Relaxed structures: GaSc3N4

In GaSc3N4, one Ga atom in 4 was replaced by Si or Cd. All runs used one cell of 32 atoms, in which the atoms and the lattice relaxed.

Si substituting for Ga in GaSc3N4 (Pmm2), 1 in 4, relaxed in PBE (Quantum ESPRESSO):
32
Lattice="0 4.5793 6.3213 0 -4.574 6.3175 7.162 -4.5767 -0.0019" pbc="T T T"
N 3.573 -2.308 2.152
Sc 0 -0.002 2.178
N 3.581 -4.686 4.214
Ga 0 -2.153 4.185
Ga 3.602 -2.173 4.152
N 0 -0.176 4.213
N 3.581 -0.109 4.216
Si 0 2.572 4.182
N 5.59 -2.322 5.085
N 1.572 2.255 5.087
N 5.36 -6.913 5.202
Sc 5.397 -4.573 5.226
Sc 1.798 -4.506 5.244
N 1.802 -2.336 5.204
Sc 1.765 0.004 5.228
Sc 5.364 0.07 5.246
N 5.384 -4.584 7.344
Sc 5.397 -2.275 7.334
N 1.778 -0.007 7.346
Sc 1.765 2.302 7.336
Sc 5.389 -6.853 7.411
N 1.778 -4.578 7.355
Sc 1.773 -2.277 7.413
N 5.384 -0.002 7.357
Sc 3.583 -4.557 8.451
N 3.588 -2.305 8.472
Sc 3.579 0.02 8.453
Sc 0 0.057 8.461
N 0 2.252 8.498
N 0 -2.303 8.716
Ga 3.56 -2.17 10.471
N 0 -0.206 10.529

Cd substituting for Ga in GaSc3N4 (Pmm2), 1 in 4, relaxed in PBE (Quantum ESPRESSO):
{"group": "Fmm2", "cell": {"a": 9.025, "b": 14.718, "c": 12.763}, "sites": [["Cd", "4a", 0, 0, 0.0838], ["Ga", "4a", 0, 0, 0.5806], ["Ga", "8c", 0, 0.2469, 0.5825], ["N", "4a", 0, 0, 0.4196], ["N", "4a", 0, 0, 0.9039], ["N", "8b", 0.25, 0.25, 0.0835], ["N", "8c", 0, 0.1254, 0.6608], ["N", "8c", 0, 0.1395, 0.1704], ["N", "8c", 0, 0.2498, 0.9235], ["N", "8d", 0.2393, 0, 0.5836], ["N", "16e", 0.2499, 0.1259, 0.8337], ["Sc", "8b", 0.25, 0.25, 0.4212], ["Sc", "8c", 0, 0.1264, 0.8308], ["Sc", "8c", 0, 0.1268, 0.3359], ["Sc", "8d", 0.2483, 0, 0.918], ["Sc", "16e", 0.2476, 0.1264, 0.1642]]}
